Relaxed structures: Ge3SiO8

Biaxial strain was applied to Ge3SiO8 in the (100) plane. Positive strain is tensile. Indices refer to the conventional cell of the ordered crystal (P2/m). On the tetragonal axes of the simpler crystal in which Si and Ge aren't told apart, (100) is of the type {100}. The atoms and the rest of the lattice relaxed, so that the only stress is the imposed one.

Ge3SiO8 (P2/m), -1% biaxial strain in the (100) plane, relaxed in r2SCAN (VASP):
{"group": "P2/m", "cell": {"a": 4.399, "b": 2.798, "c": 8.64, "beta": 90.32}, "sites": [["Ge", "1h", 0.5, 0.5, 0.5], ["Ge", "2m", 0.0007, 0, 0.7572], ["O", "2m", 0.3085, 0, 0.6011], ["O", "2m", 0.319, 0, 0.0936], ["O", "2n", 0.1886, 0.5, 0.3448], ["O", "2n", 0.2018, 0.5, 0.8579], ["Si", "1e", 0.5, 0.5, 0]]}

Ge3SiO8 (P2/m), -1% biaxial strain in the (100) plane, relaxed in PBE (GPAW):
{"group": "P2/m", "cell": {"a": 4.471, "b": 2.832, "c": 8.78, "beta": 90.31}, "sites": [["Ge", "1h", 0.5, 0.5, 0.5], ["Ge", "2m", 0.0006, 0, 0.7574], ["O", "2m", 0.3096, 0, 0.6008], ["O", "2m", 0.3202, 0, 0.0931], ["O", "2n", 0.1872, 0.5, 0.3443], ["O", "2n", 0.201, 0.5, 0.8578], ["Si", "1e", 0.5, 0.5, 0]]}

Ge3SiO8 (P2/m), +1% biaxial strain in the (100) plane, relaxed in r2SCAN (VASP):
{"group": "P2/m", "cell": {"a": 4.309, "b": 2.855, "c": 8.815, "beta": 90.39}, "sites": [["Ge", "1h", 0.5, 0.5, 0.5], ["Ge", "2m", 0.0012, 0, 0.7572], ["O", "2m", 0.3012, 0, 0.597], ["O", "2m", 0.3105, 0, 0.0895], ["O", "2n", 0.1958, 0.5, 0.3405], ["O", "2n", 0.2097, 0.5, 0.8541], ["Si", "1e", 0.5, 0.5, 0]]}

Ge3SiO8 (P2/m), +1% biaxial strain in the (100) plane, relaxed in PBE (GPAW):
{"group": "P2/m", "cell": {"a": 4.376, "b": 2.889, "c": 8.957, "beta": 90.38}, "sites": [["Ge", "1h", 0.5, 0.5, 0.5], ["Ge", "2m", 0.0009, 0, 0.7575], ["O", "2m", 0.3015, 0, 0.5963], ["O", "2m", 0.3114, 0, 0.0888], ["O", "2n", 0.1952, 0.5, 0.3396], ["O", "2n", 0.2094, 0.5, 0.8537], ["Si", "1e", 0.5, 0.5, 0]]}

Ge3SiO8 (P2/m), +2% biaxial strain in the (100) plane, relaxed in r2SCAN (VASP):
{"group": "P2/m", "cell": {"a": 4.266, "b": 2.883, "c": 8.902, "beta": 90.42}, "sites": [["Ge", "1h", 0.5, 0.5, 0.5], ["Ge", "2m", 0.0013, 0, 0.7573], ["O", "2m", 0.2987, 0, 0.5956], ["O", "2m", 0.3074, 0, 0.088], ["O", "2n", 0.1983, 0.5, 0.339], ["O", "2n", 0.2125, 0.5, 0.853], ["Si", "1e", 0.5, 0.5, 0]]}

Ge3SiO8 (P2/m), +2% biaxial strain in the (100) plane, relaxed in PBE (GPAW):
{"group": "P2/m", "cell": {"a": 4.332, "b": 2.918, "c": 9.046, "beta": 90.42}, "sites": [["Ge", "1h", 0.5, 0.5, 0.5], ["Ge", "2m", 0.001, 0, 0.7576], ["O", "2m", 0.299, 0, 0.595], ["O", "2m", 0.3082, 0, 0.0874], ["O", "2n", 0.1977, 0.5, 0.3381], ["O", "2n", 0.2123, 0.5, 0.8526], ["Si", "1e", 0.5, 0.5, 0]]}

Ge3SiO8 (P2/m), +2% biaxial strain in the (100) plane, other dimensions held, relaxed in r2SCAN (VASP):
{"group": "P2/m", "cell": {"a": 4.353, "b": 2.883, "c": 8.902, "beta": 90.36}, "sites": [["Ge", "1h", 0.5, 0.5, 0.5], ["Ge", "2m", 0.0011, 0, 0.7574], ["O", "2m", 0.3032, 0, 0.5968], ["O", "2m", 0.3117, 0, 0.0893], ["O", "2n", 0.1935, 0.5, 0.3401], ["O", "2n", 0.2088, 0.5, 0.8542], ["Si", "1e", 0.5, 0.5, 0]]}

Ge3SiO8 (P2/m), +2% biaxial strain in the (100) plane, other dimensions held, relaxed in PBE (GPAW):
{"group": "P2/m", "cell": {"a": 4.422, "b": 2.918, "c": 9.046, "beta": 90.36}, "sites": [["Ge", "1h", 0.5, 0.5, 0.5], ["Ge", "2m", 0.0009, 0, 0.7578], ["O", "2m", 0.3041, 0, 0.5963], ["O", "2m", 0.3128, 0, 0.0887], ["O", "2n", 0.1921, 0.5, 0.3394], ["O", "2n", 0.2084, 0.5, 0.854], ["Si", "1e", 0.5, 0.5, 0]]}
